Monoclinic Ag2SbF8 from first principles

The starting structure is a calculated one from the Alexandria database (agm005869836).

How was it computed?
Structure relaxed by rev-vdW-DF2 in the program VASP. Also run on that structure: the hybrid HSE06+D3(BJ) (VASP). Relaxed separately: r2SCAN+D3(BJ) (VASP).

Computing times, on virtual CPUs of a shared Intel Xeon server
Method | k-points | One run
rev-vdW-DF2 (VASP) | 5×5×7 | 3.8 min on 16 CPUs
OFR2 (VASP) | 5×5×7 | 2.9 min on 4 CPUs
r2SCAN+D3(BJ) (VASP) | 5×5×7 | 3.2 min on 8 CPUs
HSE06+D3(BJ) (VASP) | 6×6×8 | 94 min on 16 CPUs
One run is the wall time to compute the 11-atom cell from scratch, at fixed geometry with those k-points, plus any analysis of its bands, orbitals and charges, which differs between methods. HSE06+D3(BJ) (VASP) takes its exact exchange from every second k-point along each axis.

HSE06+D3(BJ) tends to make a metal's bands too wide and its moments too large, so a GGA is often nearer to measurement. The density of states is a broadened average over interpolated bands, and can be 20% or more from the value at the Fermi level itself.

Where are the atoms?
Monoclinic, C2/m (No. 12), with a = 9.633 Å, b = 7.766 Å, c = 4.475 Å, β = 102.3°
F 4i (0.127, 0, 0.722), 4i (0.392, 0, 0.225), 8j (0.116, 0.178, 0.226)
Ag 4i (0.632, 0, 0.291)
Sb 2a (0, 0, 0)

What does the calculation predict?
Method | Formation energy (eV/atom) | Volume per atom (Å³) | Density of states within 0.4 eV of E_F (states/eV per atom)
rev-vdW-DF2 | −1.794 | 14.87 | 0.27
HSE06+D3(BJ) | n/a | n/a | 0.17
r2SCAN+D3(BJ) | −1.951 | 14.16 | 0.25

It has no band gap in rev-vdW-DF2, and the states at the Fermi level are mainly Ag d and F p. It has none in HSE06+D3(BJ) either.